Trigonal MnFeC2O6 from first principles

This crystal was derived from FeCO3 (R-3c) by making a 2 + 2 superlattice of Fe and Mn (0001) planes.

Method
Our DFT code relaxed the cell in PBEsol, with our DFT code's soft PAW datasets, plane waves to 420 eV, Gaussian smearing of 0.1 eV. That geometry also served for WC (Quantum ESPRESSO). A copy was also relaxed with the machine-learned potential CHGNet 0.3.0.

Computing times, on virtual CPUs of a shared Intel Xeon (Granite Rapids) server
Method | k-points | One run
PBEsol (our DFT code) | 4×4×4 | 3.2 min on 1 CPU
WC (Quantum ESPRESSO) | 4×4×4 | not given
r2SCAN (VASP) | 4×4×4 | not given
CHGNet 0.3.0 | n/a | under 1 s on 1 CPU
One run is the wall time to compute the 20-atom cell from scratch, at fixed geometry with those k-points, plus any analysis of its bands, orbitals and charges, which differs between methods.

PBEsol often misses the gap of magnetic compounds like this one. The formation energy's elemental references include diamond-cubic C and antiferromagnetic fcc Mn. Bulk MnFeC2O6 (2 + 2 superlattice) was computed with parallel spins. At its relaxed geometry under PBEsol, the lower of two antiparallel starts ends about 25 meV per magnetic atom lower, so the moment, gap and stability given are not the ground state's. A review of the runs doubts the band gap, spin moment per atom and formation energy from WC (Quantum ESPRESSO), as the run may have ended in a false, metastable or unconverged electronic or spin state.

Structure
data_MnFeC2O6
_symmetry_space_group_name_H-M 'R32'
_symmetry_Int_Tables_number 155
_cell_length_a 4.715
_cell_length_b 4.715
_cell_length_c 30.373
_cell_angle_alpha 90
_cell_angle_beta 90
_cell_angle_gamma 120
loop_
_atom_site_label
_atom_site_fract_x
_atom_site_fract_y
_atom_site_fract_z
C1 0 0 0.2523
C2 0 0 0.5
C3 0 0 0
O1 0.3959 0.0564 0.0812
O2 0 0.7263 0.5
O3 0 0.7261 0
Mn1 0 0 0.1237
Fe1 0 0 0.3733

Properties
Property | PBEsol | CHGNet 0.3.0 | WC
Formation energy (eV/atom) | −1.326 | n/a | n/a
Spin moment per atom (μB) | 0.90 | n/a | 0.59
Volume per atom (Å³) | 9.75 | 10.50 | n/a
Bulk modulus (GPa) | 118 | 72 | n/a
Shear modulus (GPa) | 41 | 22 | n/a

It has no band gap in PBEsol. Local-orbital LDA in the program CP2K has no result, as it didn't converge within the allowed steps.

Stability
At 0 K, PBEsol finds no imaginary vibration at the zone centre.